Relaxed structures: Zn6SeTe5

One point defect at a time was put into Zn6SeTe5: Zn vacancy (site 3 of 6); Se-on-Te antisite (site 4 of 5); Te vacancy (site 5 of 5). The perfect cell has 36 atoms. Its lattice was held, and the atoms relaxed.

A neutral Zn vacancy (site 3 of 6) in Zn6SeTe5 (Cm), 36-atom cell, relaxed in r2SCAN:
35
Lattice="2.7856 0 -9.7867 -7.9251 -6.4003 -0.0039 -7.9251 6.4003 -0.0039" pbc="T T T"
Te -9.628 0.013 -8.818
Te -1.703 2.121 -8.814
Te -1.896 -2.133 -8.725
Te -5.298 -4.167 -8.254
Te -5.298 -0.1 -8.254
Te -5.335 4.267 -8.262
Zn -11.927 0.067 -7.485
Zn -4.002 2.067 -7.481
Zn -7.743 4.267 -7.168
Zn -7.633 -4.272 -7.102
Zn -7.633 0.005 -7.102
Te -7.901 -2.133 -5.553
Te 0.003 -0.007 -5.573
Te -7.922 2.141 -5.577
Se -3.645 -2.133 -5.055
Se -11.546 0.018 -5.033
Se -3.621 2.115 -5.03
Zn -10.326 -2.133 -4.438
Zn -2.434 -0.087 -4.41
Zn -10.359 2.221 -4.414
Zn -5.764 -2.133 -3.877
Zn -13.77 0.007 -3.918
Zn -5.845 2.126 -3.914
Te -6.126 -4.271 -2.35
Te -6.126 0.004 -2.35
Te -6.119 4.267 -2.378
Te -9.856 -2.133 -1.814
Te -1.928 0.001 -1.782
Te -9.853 2.133 -1.786
Zn -8.454 -4.265 -1.067
Zn -8.454 -0.002 -1.067
Zn -8.454 4.267 -1.119
Zn -12.166 -2.133 -0.542
Zn -4.227 -0.1 -0.488
Zn -12.152 2.234 -0.492

A neutral Zn vacancy (site 3 of 6) in Zn6SeTe5 (Cm), 36-atom cell, relaxed in PBEsol:
35
Lattice="2.7625 0 -9.7109 -7.8621 -6.3526 -0.0047 -7.8621 6.3526 -0.0047" pbc="T T T"
Te -9.551 0.015 -8.748
Te -1.689 2.102 -8.743
Te -1.932 -2.118 -8.632
Te -5.225 -4.084 -8.181
Te -5.225 -0.151 -8.181
Te -5.296 4.235 -8.2
Zn -11.843 0.075 -7.434
Zn -3.981 2.043 -7.429
Zn -7.558 -4.236 -7.053
Zn -7.558 0.001 -7.053
Zn -7.692 4.235 -7.121
Te -7.837 -2.118 -5.508
Te 0.003 -0.006 -5.533
Te -7.859 2.123 -5.538
Se -3.619 -2.118 -5.065
Se -11.452 0.021 -4.997
Se -3.59 2.096 -4.992
Zn -10.247 -2.118 -4.406
Zn -2.416 -0.089 -4.377
Zn -10.278 2.206 -4.382
Zn -5.713 -2.118 -3.856
Zn -13.661 0.008 -3.89
Zn -5.799 2.11 -3.885
Te -6.07 4.235 -2.361
Te -6.079 -4.236 -2.333
Te -6.079 0.001 -2.333
Te -9.778 -2.118 -1.801
Te -1.917 0 -1.765
Te -9.779 2.117 -1.769
Zn -8.386 4.235 -1.111
Zn -8.388 -4.233 -1.05
Zn -8.388 -0.002 -1.05
Zn -12.071 -2.118 -0.537
Zn -4.199 -0.107 -0.477
Zn -12.062 2.225 -0.482

A neutral Se-on-Te antisite (site 4 of 5) in Zn6SeTe5 (Cm), 36-atom cell, relaxed in r2SCAN:
36
Lattice="2.7856 0 -9.7867 -7.9251 -6.4003 -0.0039 -7.9251 6.4003 -0.0039" pbc="T T T"
Te -1.74 -2.15 -8.796
Te -9.665 0.017 -8.8
Te -1.662 2.133 -8.803
Se -5.328 -4.267 -8.255
Te -5.331 -0.018 -8.263
Te -5.331 4.285 -8.263
Zn -4.069 -2.232 -7.508
Zn -11.994 0.099 -7.512
Zn -3.969 2.133 -7.483
Zn -7.552 -4.267 -7.137
Zn -7.687 0.008 -7.08
Zn -7.687 4.259 -7.08
Te -7.894 -2.15 -5.586
Te 0.031 0.016 -5.582
Te -7.921 2.133 -5.557
Se -3.644 -2.146 -5.045
Se -11.569 0.012 -5.049
Se -3.627 2.133 -5.027
Zn -10.308 -2.141 -4.423
Zn -2.383 0.007 -4.419
Zn -10.338 2.133 -4.416
Zn -5.856 -2.143 -3.881
Zn -13.781 0.009 -3.885
Zn -5.851 2.133 -3.894
Te -6.12 0 -2.365
Te -6.12 4.267 -2.365
Te -6.148 -4.267 -2.329
Te -9.85 -2.144 -1.781
Te -1.925 0.011 -1.777
Te -9.858 2.133 -1.803
Zn -8.459 0 -1.12
Zn -8.459 4.267 -1.12
Zn -8.453 -4.267 -0.982
Zn -12.176 -2.12 -0.525
Zn -4.251 -0.014 -0.521
Zn -12.163 2.133 -0.534

A neutral Se-on-Te antisite (site 4 of 5) in Zn6SeTe5 (Cm), 36-atom cell, relaxed in PBEsol:
36
Lattice="2.7625 0 -9.7109 -7.8621 -6.3526 -0.0047 -7.8621 6.3526 -0.0047" pbc="T T T"
Te -1.73 -2.134 -8.727
Te -9.592 0.017 -8.732
Te -1.651 2.118 -8.734
Se -5.286 -4.235 -8.195
Te -5.288 -0.017 -8.203
Te -5.288 4.252 -8.203
Zn -11.902 0.097 -7.454
Zn -4.04 -2.215 -7.449
Zn -3.939 2.118 -7.425
Zn -7.492 -4.235 -7.083
Zn -7.626 0.008 -7.027
Zn -7.626 4.227 -7.027
Te -7.831 -2.134 -5.544
Te 0.031 0.016 -5.539
Te -7.858 2.118 -5.513
Se -3.613 -2.128 -5.005
Se -11.475 0.01 -5.01
Se -3.596 2.118 -4.987
Zn -10.227 -2.124 -4.389
Zn -2.365 0.006 -4.385
Zn -10.257 2.118 -4.382
Zn -5.81 -2.127 -3.852
Zn -13.672 0.009 -3.856
Zn -5.804 2.118 -3.865
Te -6.1 -4.235 -2.313
Te -6.071 0 -2.349
Te -6.071 4.235 -2.349
Te -9.773 -2.129 -1.769
Te -1.911 0.011 -1.764
Te -9.779 2.118 -1.79
Zn -8.392 -0.001 -1.113
Zn -8.392 4.236 -1.113
Zn -8.386 -4.235 -0.976
Zn -12.081 -2.104 -0.521
Zn -4.219 -0.014 -0.516
Zn -12.066 2.118 -0.531

A neutral Te vacancy (site 5 of 5) in Zn6SeTe5 (Cm), 36-atom cell, relaxed in r2SCAN:
35
Lattice="2.7856 0 -9.7867 -7.9251 -6.4003 -0.0039 -7.9251 6.4003 -0.0039" pbc="T T T"
Te -1.671 -2.188 -8.776
Te -9.596 0.055 -8.78
Te -1.648 2.133 -8.817
Te -5.361 -4.267 -8.262
Te -5.384 0.042 -8.23
Te -5.384 4.225 -8.23
Zn -4.009 -2.122 -7.557
Zn -11.934 -0.011 -7.56
Zn -3.955 2.133 -7.573
Zn -7.687 -4.267 -6.991
Zn -7.704 0.881 -6.957
Zn -7.704 3.386 -6.957
Te -7.91 -1.892 -5.713
Te 0.016 -0.242 -5.709
Se -3.68 -2.096 -5.071
Se -11.605 -0.038 -5.075
Se -3.49 2.133 -5.063
Zn -10.184 -2.112 -4.43
Zn -2.259 -0.022 -4.426
Zn -10.881 2.133 -4.251
Zn -5.954 -2.107 -3.99
Zn -13.879 -0.027 -3.994
Zn -5.372 2.133 -3.57
Te -6.175 -4.267 -2.462
Te -6.109 -0.019 -2.349
Te -6.109 4.286 -2.349
Te -9.835 -2.109 -1.804
Te -1.909 -0.024 -1.8
Te -9.871 2.133 -1.848
Zn -8.476 -4.267 -1.116
Zn -8.457 0.028 -1.076
Zn -8.457 4.239 -1.076
Zn -12.262 2.133 -0.584
Zn -12.125 -2.085 -0.484
Zn -4.2 -0.048 -0.48

A neutral Te vacancy (site 5 of 5) in Zn6SeTe5 (Cm), 36-atom cell, relaxed in PBEsol:
35
Lattice="2.7625 0 -9.7109 -7.8621 -6.3526 -0.0047 -7.8621 6.3526 -0.0047" pbc="T T T"
Te -1.639 2.118 -8.751
Te -1.649 -2.172 -8.697
Te -9.511 0.055 -8.702
Te -5.314 -4.235 -8.205
Te -5.359 0.043 -8.159
Te -5.359 4.192 -8.159
Zn -3.979 -2.101 -7.501
Zn -11.841 -0.017 -7.506
Zn -3.929 2.118 -7.511
Zn -7.622 -4.235 -6.946
Zn -7.649 0.866 -6.872
Zn -7.649 3.369 -6.872
Te -7.843 -1.859 -5.693
Te 0.019 -0.258 -5.688
Se -3.649 -2.072 -5.036
Se -11.511 -0.045 -5.04
Se -3.453 2.118 -5.03
Zn -10.101 -2.093 -4.404
Zn -2.239 -0.024 -4.399
Zn -10.786 2.118 -4.221
Zn -5.908 -2.089 -3.967
Zn -13.77 -0.029 -3.972
Zn -5.339 2.118 -3.55
Te -6.125 -4.235 -2.453
Te -6.062 -0.027 -2.325
Te -6.062 4.262 -2.325
Te -9.754 -2.092 -1.795
Te -1.892 -0.025 -1.79
Te -9.797 2.118 -1.823
Zn -8.407 -4.235 -1.114
Zn -8.391 0.03 -1.064
Zn -8.391 4.205 -1.064
Zn -12.17 2.118 -0.578
Zn -12.026 -2.068 -0.482
Zn -4.163 -0.05 -0.477
